Crystal record: ScPO4 (P21/c)

ScPO4 was derived from ScSbO4 (P21/c) by replacing Sb by P.

Method
Structure relaxed by r2SCAN in our DFT code. Also run on that structure: G0W0@HSE06 (VASP). Relaxed separately: PBEsol (our DFT code).

Computing times, on virtual CPUs of a shared AMD EPYC server
Method | k-points | One run
r2SCAN (our DFT code) | 5×6×5 | 35 s on 1 CPU
PBEsol (our DFT code) | 5×6×5 | 19 s on 1 CPU
r2SCAN+D3(BJ) (our DFT code) | 5×6×5 | 18 s on 1 CPU
MGGAC (VASP) | 5×6×5 | not given
DSH (VASP) | 3×3×3 | not given
HSE06 (our DFT code) | 3×4×3 | 37 s on 1 CPU
G0W0@HSE06 (VASP) | 2×3×3 | not given
evGW0@r2SCAN (VASP) | 2×3×3 | not given
RPA@r2SCAN (VASP) | n/a | not given
One run is the wall time to compute the 12-atom cell from scratch, at fixed geometry with those k-points, plus any analysis of its bands, orbitals and charges, which differs between methods. One run of DSH (VASP) leaves out the run for its permittivity. Semilocal runs correct the energies, forces and stresses of HSE06 (our DFT code) for a coarse k-mesh, and a single run's time leaves them out. The RPA's time for a cell covers about twenty starts of its program, on the primitive cell and several k-meshes, which count as one run.

A machine-learned potential finds that this structure, once disturbed, distorts and gains at least 76 meV per atom. The G0W0@HSE06 gap is rough, as its basis and k-mesh aren't fully converged. The formation energy's elemental references include orthorhombic P.

Structure
The crystal is monoclinic (P21/c). Its primitive cell in extended XYZ format, in Å:
12
Lattice="5.1715 0 0.1713 0 4.4526 0 -1.7224 0 4.7535" pbc="T T T"
O 0.355 0.665 1.932
O 3.094 3.787 2.993
O 3.956 2.892 0.616
O -0.507 1.561 4.309
O 0.705 3.297 3.433
O 2.744 1.155 1.492
O 1.883 1.071 3.868
O 1.566 3.382 1.056
Sc 0 0 0
Sc -0.861 2.226 2.377
P 1.725 0 2.462
P 2.586 2.226 0.086

Stability
At 0 K, PBEsol finds it unstable, with imaginary vibration at the zone centre (down to 45i cm⁻¹). The RPA's numerical error is about 5 meV per atom in a crystal with a clear gap and 15 in one without, or at times three times that, so it doesn't resolve smaller differences. In RPA@r2SCAN (VASP), at the r2SCAN geometry, this crystal's formation energy from the elements is −2.707 eV/atom.

Properties
Method | Band gap (eV) | Formation energy (eV/atom) | Volume per atom (Å³) | Bulk modulus (GPa)
r2SCAN | 3.64 | −2.722 | 9.23 | n/a
G0W0@HSE06 | 5.95 | n/a | n/a | n/a
PBEsol | 3.10 | −2.629 | 9.21 | 215

In r2SCAN the gap is indirect; the valence edge is mainly O p; the conduction edge is mainly Sc d. The self-consistent evGW0@r2SCAN in the program VASP gives a band gap of 5.85 eV.

Experiment
A sample of this composition has been made, with a cell that fits I41/amd (Spassky et al., 2022).